Relaxed structures: Rb2ZrBr6

In Rb2ZrBr6, a fraction x of the Br atoms was replaced by Cl. Every composition used one cell of 9 atoms with 6 of these sites, and the atoms and the lattice relaxed.

Rb2ZrBr6 (Fm-3m), relaxed in HSE06 (VASP):
{"group": "Fm-3m", "cell": {"a": 10.912}, "sites": [["Br", "24e", 0, 0, 0.2406], ["Rb", "8c", 0.25, 0.25, 0.25], ["Zr", "4a", 0, 0, 0]]}

Rb2ZrBr6 (Fm-3m), relaxed in MS1 (VASP):
{"group": "Fm-3m", "cell": {"a": 10.958}, "sites": [["Br", "24e", 0, 0, 0.241], ["Rb", "8c", 0.25, 0.25, 0.25], ["Zr", "4a", 0, 0, 0]]}

Rb2ZrBr6 (Fm-3m), relaxed in LDA (SIESTA):
{"group": "Fm-3m", "cell": {"a": 10.283}, "sites": [["Br", "24e", 0, 0, 0.2522], ["Rb", "8c", 0.25, 0.25, 0.25], ["Zr", "4a", 0, 0, 0]]}

Rb2ZrBr5Cl (I4mm), relaxed in PBEsol (VASP):
{"group": "I4mm", "cell": {"a": 7.491, "c": 10.45}, "sites": [["Br", "2a", 0, 0, 0.7529], ["Br", "8c", 0.2473, 0.2473, 0.0009], ["Cl", "2a", 0, 0, 0.2371], ["Rb", "4b", 0, 0.5, 0.2515], ["Zr", "2a", 0, 0, 0.0036]]}

Rb2ZrBr5Cl (I4mm), relaxed in MS1 (VASP):
{"group": "I4mm", "cell": {"a": 7.733, "c": 10.769}, "sites": [["Br", "2a", 0, 0, 0.758], ["Br", "8c", 0.2418, 0.2418, 0.001], ["Cl", "2a", 0, 0, 0.2318], ["Rb", "4b", 0, 0.5, 0.2514], ["Zr", "2a", 0, 0, 0.0035]]}

Rb2ZrBr5Cl (I4mm), relaxed in LDA (SIESTA):
{"group": "I4mm", "cell": {"a": 7.26, "c": 10.089}, "sites": [["Br", "2a", 0, 0, 0.7471], ["Br", "8c", 0.2471, 0.2471, 0.5002], ["Cl", "2a", 0, 0, 0.245], ["Rb", "4b", 0, 0.5, 0.2514], ["Zr", "2a", 0, 0, 0.0042]]}

Rb2ZrBr3Cl3 (Fmm2), relaxed in PBEsol (VASP):
{"group": "Fmm2", "cell": {"a": 10.248, "b": 10.483, "c": 10.428}, "sites": [["Br", "4a", 0, 0, 0.7516], ["Br", "8c", 0, 0.2496, 0.5003], ["Cl", "4a", 0, 0, 0.2385], ["Cl", "8d", 0.2388, 0, 0.0014], ["Rb", "8b", 0.25, 0.25, 0.2514], ["Zr", "4a", 0, 0, 0.0037]]}

Rb2ZrBr3Cl3 (Fmm2), relaxed in r2SCAN (VASP):
{"group": "Fmm2", "cell": {"a": 10.348, "b": 10.613, "c": 10.553}, "sites": [["Br", "4a", 0, 0, 0.7532], ["Br", "8c", 0, 0.2488, 0.0004], ["Cl", "4a", 0, 0, 0.2371], ["Cl", "8d", 0.2379, 0, 0.0015], ["Rb", "8b", 0.25, 0.25, 0.2512], ["Zr", "4a", 0, 0, 0.0036]]}

Rb2ZrBr3Cl3 (Fmm2), relaxed in MS1 (VASP):
{"group": "Fmm2", "cell": {"a": 10.545, "b": 10.816, "c": 10.746}, "sites": [["Br", "4a", 0, 0, 0.7566], ["Br", "8c", 0, 0.2451, 0.0005], ["Cl", "4a", 0, 0, 0.2332], ["Cl", "8d", 0.2339, 0, 0.0013], ["Rb", "8b", 0.25, 0.25, 0.2515], ["Zr", "4a", 0, 0, 0.0036]]}

Rb2ZrBr3Cl3 (Fmm2), relaxed in LDA (SIESTA):
{"group": "Fmm2", "cell": {"a": 9.883, "b": 10.133, "c": 10.095}, "sites": [["Br", "4a", 0, 0, 0.7464], ["Br", "8c", 0, 0.2435, 0.4995], ["Cl", "4a", 0, 0, 0.2457], ["Cl", "8d", 0.2463, 0, 0.0011], ["Rb", "8b", 0.25, 0.25, 0.2512], ["Zr", "4a", 0, 0, 0.0042]]}

Rb2ZrBrCl5 (I4mm), relaxed in PBEsol (VASP):
{"group": "I4mm", "cell": {"a": 7.199, "c": 10.255}, "sites": [["Br", "2a", 0, 0, 0.7468], ["Cl", "2a", 0, 0, 0.2427], ["Cl", "8c", 0.2411, 0.2411, 0.0005], ["Rb", "4b", 0, 0.5, 0.2525], ["Zr", "2a", 0, 0, 0.0034]]}

Rb2ZrBrCl5 (I4mm), relaxed in r2SCAN (VASP):
{"group": "I4mm", "cell": {"a": 7.268, "c": 10.361}, "sites": [["Br", "2a", 0, 0, 0.7482], ["Cl", "2a", 0, 0, 0.2417], ["Cl", "8c", 0.2402, 0.2402, 0.0007], ["Rb", "4b", 0, 0.5, 0.252], ["Zr", "2a", 0, 0, 0.0034]]}

Rb2ZrBrCl5 (I4mm), relaxed in MS1 (VASP):
{"group": "I4mm", "cell": {"a": 7.406, "c": 10.561}, "sites": [["Br", "2a", 0, 0, 0.7517], ["Cl", "2a", 0, 0, 0.2376], ["Cl", "8c", 0.2363, 0.2363, 0.0007], ["Rb", "4b", 0, 0.5, 0.2523], ["Zr", "2a", 0, 0, 0.0034]]}

Rb2ZrBrCl5 (I4mm), relaxed in LDA (SIESTA):
{"group": "I4mm", "cell": {"a": 6.947, "c": 9.904}, "sites": [["Br", "2a", 0, 0, 0.7413], ["Cl", "2a", 0, 0, 0.2503], ["Cl", "8c", 0.2483, 0.2483, 0], ["Rb", "4b", 0, 0.5, 0.2522], ["Zr", "2a", 0, 0, 0.0039]]}

Rb2ZrCl6 (Fm-3m), relaxed in HSE06 (VASP):
{"group": "Fm-3m", "cell": {"a": 10.358}, "sites": [["Cl", "24e", 0, 0, 0.238], ["Rb", "8c", 0.25, 0.25, 0.25], ["Zr", "4a", 0, 0, 0]]}

Rb2ZrCl6 (Fm-3m), relaxed in PBEsol (VASP):
{"group": "Fm-3m", "cell": {"a": 10.103}, "sites": [["Cl", "24e", 0, 0, 0.2433], ["Rb", "8c", 0.25, 0.25, 0.25], ["Zr", "4a", 0, 0, 0]]}

Rb2ZrCl6 (Fm-3m), relaxed in MS1 (VASP):
{"group": "Fm-3m", "cell": {"a": 10.39}, "sites": [["Cl", "24e", 0, 0, 0.2385], ["Rb", "8c", 0.25, 0.25, 0.25], ["Zr", "4a", 0, 0, 0]]}

Rb2ZrCl6 (Fm-3m), relaxed in LDA (SIESTA):
{"group": "Fm-3m", "cell": {"a": 9.748}, "sites": [["Cl", "24e", 0, 0, 0.2504], ["Rb", "8c", 0.25, 0.25, 0.25], ["Zr", "4a", 0, 0, 0]]}
